AgSbSeS2 (Cm)

AgSbSeS2 was built from AgSbSe3 (C2/m) by replacing 66.7% of the Se by S in an ordered pattern.

Method
We optimised the atoms and lattice with plane-wave r2SCAN in VASP, keeping the symmetry. We then ran the hybrid HSE06 (VASP) on the result. For comparison we relaxed it with PBEsol (VASP).

Computing times, on virtual CPUs of a shared Intel Xeon server
Method | k-points | One run
r2SCAN (VASP) | 8×8×3 | not given
r2SCAN (GPAW) | 8×8×3 | 8 min on 8 CPUs
PBEsol (VASP) | 8×8×3 | not given
r2SCAN+D3(BJ) (VASP) | 8×8×3 | not given
HSE06 (VASP) | 8×8×4 | not given
One run is the wall time to compute the 10-atom cell from scratch, at fixed geometry with those k-points, plus any analysis of its bands, orbitals and charges, which differs between methods. HSE06 (VASP) takes its exact exchange from every second k-point along each axis.

The formation energy's elemental references include the S8 molecule. HSE06 tends to make a metal's bands too wide and its moments too large, so a GGA is often nearer to measurement. The density of states is a broadened average over interpolated bands, and can be 20% or more from the value at the Fermi level itself. The k-mesh alone can make changes of about 3% in the density of states, so its trend here is hardly resolved.

Structure
data_AgSbSeS2
_symmetry_space_group_name_H-M 'Cm'
_symmetry_Int_Tables_number 8
_cell_length_a 14.63
_cell_length_b 3.844
_cell_length_c 9.767
_cell_angle_alpha 90
_cell_angle_beta 111.21
_cell_angle_gamma 90
loop_
_atom_site_label
_atom_site_fract_x
_atom_site_fract_y
_atom_site_fract_z
S1 0.134 0 0.9609
S2 0.8571 0 0.0429
Se1 0.2726 0 0.6812
S3 0.7323 0 0.3225
S4 0.4894 0 0.5997
Se2 0.5099 0 0.3906
Ag1 0.138 0 0.3992
Ag2 0.8742 0 0.5978
Sb1 0.2941 0 0.1801
Sb2 0.6984 0 0.8251

Stability
At 0 K, the machine-learned potential PET-OMat-S finds no imaginary vibration in a supercell of 80 atoms. Its r2SCAN energy of mixing from AgSbSe3 and AgSbS3 in the C2/m structure is +7 meV/atom.

Properties
Method | Formation energy (eV/atom) | Volume per atom (Å³) | Density of states within 0.4 eV of E_F (states/eV per atom)
r2SCAN | −0.140 | 25.61 | 0.40
HSE06 | n/a | n/a | 0.34
PBEsol | −0.115 | 24.65 | 0.41

It has no band gap in r2SCAN. It has none in HSE06 either.